NaEu2AlP3 (C2/m)

The starting structure is Materials Project mp-1193394.

Method
VASP relaxed the atoms and the lattice in PBE+U, with PBE PAW potentials (Na_pv, Al, P, Eu), a 520 eV cutoff, Gaussian smearing of 0.1 eV, U = 6 eV on Eu f and 4×4×3 k-points along the computed cell's own vectors. The spins are collinear and spin–orbit coupling is left out, so no moment has an orbital part. An atom's moment is the part within a sphere round it, so the atoms' moments needn't add up to the cell's. In a test, a search of spin orders like the one below ended with antiparallel spins for three in four known antiferromagnets, and with parallel ones for seven in eight ferromagnets.

Computing times, on virtual CPUs of a shared Intel Xeon server
Method | k-points | Work | Runs | Total CPU time
PBE+U (VASP) | 4×4×3 | 1 cell of 28 atoms, relaxed | 6 | 69 h
A total includes any relaxation, mostly from another method's geometry, and further runs for band edges, spin states, other properties or references, whose cells and meshes can differ.

The PBE+U formation energy is against the pure elements, each relaxed by the same method, and has no fitted corrections. In a test on known compounds, such values lay typically 0.05 eV per atom from measured enthalpies, and over 0.18 in one case of ten. It doesn't show whether the crystal is stable against other compounds.

Results
Net spin moment of the 28-atom cell: PBE+U gives 56.00 μB
Formation energy: PBE+U gives −0.920 eV/atom
Volume: PBE+U gives 23.65 Å³ per atom

In PBE+U the state given has parallel spins, and a gap at the computed k-points. Its spins started with sizes of 7 μB on Eu. The crystal was first relaxed from a start with parallel spins, and two other patterns of signs were then tried at that geometry. The first state is the one given. The nearest other had antiparallel spins that don't cancel, with a net moment of 42.00 μB for this cell, and lay within 1 meV per atom of Eu of it, above or below. So small a difference leaves the true order open. The relaxation kept the symmetry of the atoms and their starting spins. Any distortions of under 0.02 Å were then averaged out.

Structure
The crystal is monoclinic (C2/m). Its 28-atom cell in JSON:
{"lattice_angstrom": [[6.7231, -4.489, 0.023], [6.7231, 4.489, 0.023], [-3.6875, 0.0, 10.9598]], "species": ["Na", "Na", "Na", "Na", "Al", "Al", "Al", "Al", "P", "P", "P", "P", "P", "P", "P", "P", "P", "P", "P", "P", "Eu", "Eu", "Eu", "Eu", "Eu", "Eu", "Eu", "Eu"], "fractional": [[0.302, 0.698, 0.5], [0.698, 0.302, 0.5], [0.5181, 0.5181, 0.2633], [0.4819, 0.4819, 0.7367], [0.0305, 0.0305, 0.3839], [0.9695, 0.9695, 0.6161], [0.1668, 0.1668, 0.237], [0.8332, 0.8332, 0.763], [0.2706, 0.8594, 0.2711], [0.8594, 0.2706, 0.2711], [0.7294, 0.1406, 0.7289], [0.1406, 0.7294, 0.7289], [0.1404, 0.1404, 0.5985], [0.8596, 0.8596, 0.4015], [0.1754, 0.1754, 0.0254], [0.8246, 0.8246, 0.9746], [0.3395, 0.3395, 0.3699], [0.6605, 0.6605, 0.6301], [0.3382, 0.3382, 0.0073], [0.6618, 0.6618, 0.9927], [0.5839, 0.0404, 0.1836], [0.0404, 0.5839, 0.1836], [0.4161, 0.9596, 0.8164], [0.9596, 0.4161, 0.8164], [0.2459, 0.7541, 0.0], [0.7541, 0.2459, 0.0], [0.5, 0.0, 0.5], [0.0, 0.5, 0.5]]}

Spin moments in μB, in the same order of atoms:
PBE+U: 0.00 0.00 0.00 0.00 0.00 0.00 0.00 0.00 −0.03 −0.03 −0.03 −0.03 −0.03 −0.03 −0.04 −0.04 −0.04 −0.04 −0.05 −0.05 6.73 6.73 6.73 6.73 6.73 6.73 6.72 6.72